Relaxed structures: Pd2AuAg

Hydrostatic pressure was applied to Pd2AuAg. The atoms and the lattice relaxed at each pressure.

Pd2AuAg (C2/m), at 5 GPa, relaxed in PBE:
{"group": "C2/m", "cell": {"a": 9.364, "b": 2.822, "c": 4.908, "beta": 99.89}, "sites": [["Ag", "2d", 0, 0.5, 0.5], ["Au", "2a", 0, 0, 0], ["Pd", "4i", 0.2493, 0.5, 0.2498]]}

Pd2AuAg (C2/m), at 10 GPa, relaxed in PBE:
{"group": "C2/m", "cell": {"a": 9.28, "b": 2.796, "c": 4.862, "beta": 99.9}, "sites": [["Ag", "2d", 0, 0.5, 0.5], ["Au", "2a", 0, 0, 0], ["Pd", "4i", 0.2495, 0.5, 0.2501]]}

Pd2AuAg (C2/m), at 15 GPa, relaxed in PBE:
{"group": "C2/m", "cell": {"a": 9.208, "b": 2.774, "c": 4.822, "beta": 99.91}, "sites": [["Ag", "2d", 0, 0.5, 0.5], ["Au", "2a", 0, 0, 0], ["Pd", "4i", 0.2496, 0.5, 0.2504]]}
